Relaxed structures: In2Ga2S3Se3

Films of In2Ga2S3Se3 with (100) faces were cut to different thicknesses. Each has the bulk's composition, and bare surfaces. Indices refer to the conventional cell of the ordered crystal (C2). The in-plane lattice was held at the bulk's, and all atoms relaxed.

The (100) surface of In2Ga2S3Se3 (C2), 4.8 Å film, relaxed in PBEsol:
10
Lattice="6.9623 0 0 0 6.5366 0 0 0 16.0067" pbc="T T F"
Se 2.127 2.696 6.301
S 5.819 3.957 6.429
In 4.566 1.874 7.225
Ga 1.144 4.667 7.527
Se 6.558 0.218 8.003
S 3.077 6.078 8.003
Ga 5.009 4.667 8.48
In 1.587 1.874 8.782
S 0.334 3.957 9.578
Se 4.026 2.696 9.706

The (100) surface of In2Ga2S3Se3 (C2), 9.5 Å film, relaxed in PBEsol:
20
Lattice="6.9623 0 0 0 6.5366 0 0 0 20.7579" pbc="T T F"
Se 2.169 2.49 6.412
S 5.87 4.122 6.578
In 4.646 2.095 7.301
Ga 1.188 4.438 7.495
Se 6.469 0.312 7.739
S 2.908 6.005 7.789
Ga 4.899 5.044 8.666
In 1.534 1.533 8.958
S 0.316 3.777 9.532
Se 3.925 2.867 9.719
Se 5.305 6.135 11.039
S 1.952 0.508 11.226
In 0.734 4.801 11.8
Ga 4.331 1.776 12.091
S 6.322 2.737 12.969
Se 2.761 3.58 13.019
Ga 1.08 1.17 13.263
In 4.584 5.363 13.457
S 3.36 0.854 14.18
Se 0.099 5.758 14.346

The (100) surface of In2Ga2S3Se3 (C2), 14.3 Å film, relaxed in PBEsol:
30
Lattice="6.9623 0 0 0 6.5366 0 0 0 25.5091" pbc="T T F"
Se 2.205 2.481 6.376
S 5.919 4.129 6.522
In 4.709 2.071 7.201
Ga 1.259 4.457 7.441
Se 6.561 0.313 7.774
S 3.003 6 7.835
Ga 5.036 5.017 8.658
In 1.637 1.541 8.989
S 0.359 3.834 9.475
Se 4.004 2.787 9.63
Se 5.144 5.933 11.194
S 1.83 0.679 11.39
In 0.715 4.973 11.713
Ga 4.317 1.628 11.945
S 6.153 2.878 12.755
Se 2.672 3.485 12.755
Ga 1.027 1.628 13.564
In 4.629 4.973 13.796
S 3.514 0.679 14.119
Se 0.2 5.933 14.315
Se 1.341 2.787 15.879
S 4.985 3.834 16.034
In 3.707 1.541 16.52
Ga 0.308 5.017 16.851
Se 5.745 0.313 17.735
S 2.341 6 17.674
Ga 4.085 4.457 18.068
In 0.635 2.071 18.308
S 6.387 4.129 18.987
Se 3.139 2.481 19.133

The (100) surface of In2Ga2S3Se3 (C2), 19.0 Å film, relaxed in PBEsol:
40
Lattice="6.9623 0 0 0 6.5366 0 0 0 30.2602" pbc="T T F"
Se 2.218 2.482 6.379
S 5.928 4.143 6.535
In 4.72 2.087 7.211
Ga 1.264 4.452 7.447
Se 6.562 0.323 7.769
S 3.001 5.997 7.833
Ga 5.037 5.04 8.679
In 1.645 1.534 8.984
S 0.362 3.824 9.479
Se 4.003 2.791 9.642
Se 5.133 5.907 11.192
S 1.823 0.687 11.381
In 0.719 4.976 11.696
Ga 4.328 1.61 11.935
S 6.156 2.864 12.784
Se 2.68 3.489 12.766
Ga 1.067 1.647 13.583
In 4.642 4.933 13.851
S 3.519 0.672 14.079
Se 0.204 5.909 14.256
Se 1.255 2.64 16.005
S 4.902 3.94 16.181
In 3.779 1.665 16.409
Ga 0.391 4.916 16.677
Se 5.741 0.221 17.494
S 2.265 6.132 17.476
Ga 4.093 4.878 18.325
In 0.739 1.707 18.564
S 6.597 3.955 18.879
Se 3.287 2.639 19.069
Se 4.418 6.059 20.619
S 1.096 0.555 20.781
In 6.776 4.802 21.277
Ga 3.384 1.772 21.581
S 5.42 2.729 22.427
Se 1.859 3.591 22.491
Ga 0.195 1.184 22.813
In 3.701 5.355 23.049
S 2.493 0.874 23.725
Se 6.203 5.75 23.881
